Relaxed structures: MoSi2

Films of MoSi2 with (001) faces were cut to different thicknesses. Each has the bulk's composition, and bare surfaces. The in-plane lattice was held at the bulk's, and all atoms relaxed.

The (001) surface of MoSi2 (Pnma), 4.2 Å film, relaxed in r2SCAN:
6
Lattice="6.0492 0 0 0 3.3339 0 0 0 15.9081" pbc="T T F"
Mo 1.484 2.5 6.655
Si 5.762 0.833 7.076
Si 3.819 2.5 7.543
Si 2.23 0.833 8.365
Si 0.287 2.5 8.832
Mo 4.565 0.833 9.253

The (001) surface of MoSi2 (Pnma), 4.2 Å film, relaxed in PBEsol:
6
Lattice="6.0343 0 0 0 3.319 0 0 0 15.9081" pbc="T T F"
Mo 1.48 2.489 6.657
Si 5.739 0.83 7.067
Si 3.809 2.489 7.533
Si 2.225 0.83 8.375
Si 0.296 2.489 8.841
Mo 4.554 0.83 9.251

The (001) surface of MoSi2 (Pnma), 4.2 Å film, relaxed in r2SCAN+SOC:
6
Lattice="6.049 0 0 0 3.3337 0 0 0 15.9081" pbc="T T F"
Mo 1.484 2.5 6.655
Si 5.761 0.833 7.076
Si 3.819 2.5 7.542
Si 2.23 0.833 8.366
Si 0.288 2.5 8.832
Mo 4.565 0.833 9.253

The (001) surface of MoSi2 (Pnma), 8.4 Å film, relaxed in r2SCAN:
12
Lattice="6.0492 0 0 0 3.3339 0 0 0 20.0839" pbc="T T F"
Mo 1.448 2.5 6.607
Si 5.77 0.833 7.137
Si 3.808 2.5 7.492
Si 2.202 0.833 8.262
Si 0.417 2.5 8.999
Mo 4.503 0.833 9.363
Mo 1.478 0.833 10.721
Si 3.441 2.5 11.085
Si 5.227 0.833 11.822
Si 0.784 2.5 12.592
Si 2.745 0.833 12.947
Mo 4.472 2.5 13.477

The (001) surface of MoSi2 (Pnma), 8.4 Å film, relaxed in PBEsol:
12
Lattice="6.0343 0 0 0 3.319 0 0 0 20.0839" pbc="T T F"
Mo 1.447 2.489 6.617
Si 5.749 0.83 7.13
Si 3.802 2.489 7.487
Si 2.198 0.83 8.277
Si 0.414 2.489 9.013
Mo 4.492 0.83 9.365
Mo 1.475 0.83 10.719
Si 3.432 2.489 11.071
Si 5.215 0.83 11.807
Si 0.785 2.489 12.597
Si 2.732 0.83 12.954
Mo 4.464 2.489 13.467

The (001) surface of MoSi2 (Pnma), 8.4 Å film, relaxed in r2SCAN+SOC:
12
Lattice="6.049 0 0 0 3.3337 0 0 0 20.0839" pbc="T T F"
Mo 1.448 2.5 6.606
Si 5.769 0.833 7.137
Si 3.808 2.5 7.491
Si 2.203 0.833 8.262
Si 0.417 2.5 8.998
Mo 4.502 0.833 9.363
Mo 1.478 0.833 10.721
Si 3.442 2.5 11.086
Si 5.227 0.833 11.822
Si 0.784 2.5 12.593
Si 2.744 0.833 12.947
Mo 4.472 2.5 13.477

The (001) surface of MoSi2 (Pnma), 12.5 Å film, relaxed in r2SCAN:
18
Lattice="6.0492 0 0 0 3.3339 0 0 0 24.2596" pbc="T T F"
Mo 1.454 2.5 6.599
Si 5.768 0.833 7.126
Si 3.823 2.5 7.484
Si 2.214 0.833 8.245
Si 0.424 2.5 8.982
Mo 4.514 0.833 9.373
Mo 1.503 0.833 10.687
Si 3.432 2.5 11.112
Si 5.233 0.833 11.802
Si 0.816 2.5 12.458
Si 2.617 0.833 13.148
Mo 4.546 2.5 13.572
Mo 1.536 2.5 14.887
Si 5.625 0.833 15.277
Si 3.835 2.5 16.015
Si 2.227 0.833 16.776
Si 0.281 2.5 17.134
Mo 4.596 0.833 17.66

The (001) surface of MoSi2 (Pnma), 12.5 Å film, relaxed in PBEsol:
18
Lattice="6.0343 0 0 0 3.319 0 0 0 24.2596" pbc="T T F"
Mo 1.45 2.489 6.616
Si 5.746 0.83 7.123
Si 3.813 2.489 7.484
Si 2.208 0.83 8.264
Si 0.42 2.489 9.002
Mo 4.5 0.83 9.381
Mo 1.498 0.83 10.691
Si 3.42 2.489 11.101
Si 5.22 0.83 11.796
Si 0.814 2.489 12.464
Si 2.614 0.83 13.158
Mo 4.536 2.489 13.568
Mo 1.534 2.489 14.879
Si 5.615 0.83 15.258
Si 3.826 2.489 15.995
Si 2.221 0.83 16.775
Si 0.289 2.489 17.136
Mo 4.584 0.83 17.644

The (001) surface of MoSi2 (Pnma), 12.5 Å film, relaxed in r2SCAN+SOC:
18
Lattice="6.049 0 0 0 3.3337 0 0 0 24.2596" pbc="T T F"
Mo 1.454 2.5 6.599
Si 5.767 0.833 7.125
Si 3.822 2.5 7.484
Si 2.214 0.833 8.245
Si 0.424 2.5 8.982
Mo 4.513 0.833 9.372
Mo 1.503 0.833 10.688
Si 3.432 2.5 11.112
Si 5.233 0.833 11.802
Si 0.816 2.5 12.458
Si 2.617 0.833 13.148
Mo 4.546 2.5 13.572
Mo 1.536 2.5 14.887
Si 5.625 0.833 15.277
Si 3.835 2.5 16.015
Si 2.227 0.833 16.776
Si 0.282 2.5 17.134
Mo 4.595 0.833 17.661

The (001) surface of MoSi2 (Pnma), 16.7 Å film, relaxed in r2SCAN:
24
Lattice="6.0492 0 0 0 3.3339 0 0 0 28.4354" pbc="T T F"
Mo 1.451 2.5 6.593
Si 5.766 0.833 7.119
Si 3.82 2.5 7.477
Si 2.212 0.833 8.237
Si 0.418 2.5 8.975
Mo 4.511 0.833 9.367
Mo 1.498 0.833 10.681
Si 3.428 2.5 11.101
Si 5.225 0.833 11.8
Si 0.809 2.5 12.441
Si 2.617 0.833 13.135
Mo 4.542 2.5 13.58
Mo 1.517 2.5 14.855
Si 5.641 0.833 15.301
Si 3.834 2.5 15.995
Si 2.2 0.833 16.635
Si 0.403 2.5 17.334
Mo 4.523 0.833 17.754
Mo 1.486 0.833 19.068
Si 3.442 2.5 19.46
Si 5.236 0.833 20.198
Si 0.795 2.5 20.958
Si 2.741 0.833 21.316
Mo 4.475 2.5 21.842

The (001) surface of MoSi2 (Pnma), 16.7 Å film, relaxed in PBEsol:
24
Lattice="6.0343 0 0 0 3.319 0 0 0 28.4354" pbc="T T F"
Mo 1.449 2.489 6.616
Si 5.745 0.83 7.122
Si 3.811 2.489 7.482
Si 2.208 0.83 8.263
Si 0.415 2.489 8.999
Mo 4.5 0.83 9.381
Mo 1.495 0.83 10.691
Si 3.416 2.489 11.096
Si 5.212 0.83 11.8
Si 0.808 2.489 12.451
Si 2.614 0.83 13.149
Mo 4.533 2.489 13.583
Mo 1.516 2.489 14.852
Si 5.631 0.83 15.286
Si 3.826 2.489 15.984
Si 2.195 0.83 16.635
Si 0.399 2.489 17.34
Mo 4.512 0.83 17.745
Mo 1.482 0.83 19.055
Si 3.432 2.489 19.436
Si 5.225 0.83 20.172
Si 0.794 2.489 20.953
Si 2.727 0.83 21.313
Mo 4.466 2.489 21.819

The (001) surface of MoSi2 (Pnma), 16.7 Å film, relaxed in r2SCAN+SOC:
24
Lattice="6.049 0 0 0 3.3337 0 0 0 28.4354" pbc="T T F"
Mo 1.451 2.5 6.593
Si 5.765 0.833 7.118
Si 3.819 2.5 7.476
Si 2.212 0.833 8.238
Si 0.418 2.5 8.975
Mo 4.511 0.833 9.367
Mo 1.498 0.833 10.681
Si 3.428 2.5 11.102
Si 5.225 0.833 11.8
Si 0.809 2.5 12.441
Si 2.617 0.833 13.135
Mo 4.542 2.5 13.58
Mo 1.517 2.5 14.856
Si 5.641 0.833 15.301
Si 3.834 2.5 15.995
Si 2.2 0.833 16.636
Si 0.403 2.5 17.334
Mo 4.523 0.833 17.755
Mo 1.486 0.833 19.069
Si 3.442 2.5 19.461
Si 5.236 0.833 20.198
Si 0.795 2.5 20.959
Si 2.741 0.833 21.317
Mo 4.475 2.5 21.842
